Hexagonal TaAlCo6 from first principles

This crystal was derived from TaNbCo6 (P-6m2; itself made from TaCo3 by substitution) by replacing Nb by V, then replacing V by Al.

Method
The geometry is from r2SCAN (VASP, 500 eV cutoff) under symmetry constraints. Single-point runs followed with MS2 (GPAW). Values from PBEsol (VASP) and the machine-learned potential MACE-MPA-0 follow a separate relaxation.

Computing times, on virtual CPUs of a shared Intel Xeon server
Method | k-points | One run
r2SCAN (VASP) | 8×8×9 | not given
r2SCAN (GPAW) | 8×8×9 | 6.4 min on 8 CPUs
PBEsol (VASP) | 8×8×9 | not given
MS2 (GPAW) | 8×8×9 | 7.9 min on 8 CPUs
MACE-MPA-0 | n/a | under 1 s on 1 CPU
One run is the wall time to compute the 8-atom cell from scratch, at fixed geometry with those k-points, plus any analysis of its bands, orbitals and charges, which differs between methods.

r2SCAN tends to overstate a metal's moments. The density of states is a broadened average over interpolated bands, and can be 20% or more from the value at the Fermi level itself. The spins were started parallel, and another order may lie lower.

Properties
Property | r2SCAN | PBEsol | MACE-MPA-0 | MS2
Formation energy (eV/atom) | −0.067 | −0.180 | −0.181 | n/a
Spin moment per atom (μB) | 0.81 | 0.66 | n/a | 0.79
Volume per atom (Å³) | 11.65 | 11.35 | 11.86 | n/a
Bulk modulus (GPa) | n/a | n/a | 197 | n/a
Density of states at E_F (states/eV per atom) | 1.04 | 1.31 | n/a | 0.70

It has no band gap in r2SCAN, and the states at the Fermi level are mainly Co d.

Stability
At 0 K, MACE-MPA-0 finds no imaginary vibration in a supercell of 64 atoms.

Structure
The crystal is hexagonal (P-6m2). Its primitive cell in fractional coordinates:
a, b, c = 5.074, 5.074, 4.182 Å; α, β, γ = 90°, 90°, 120°
Co 0.1654 0.3308 0.5
Co 0.6692 0.8346 0.5
Co 0.1654 0.8346 0.5
Co 0.8415 0.683 0
Co 0.317 0.1585 0
Co 0.8415 0.1585 0
Al 0.3333 0.6667 0
Ta 0.6667 0.3333 0.5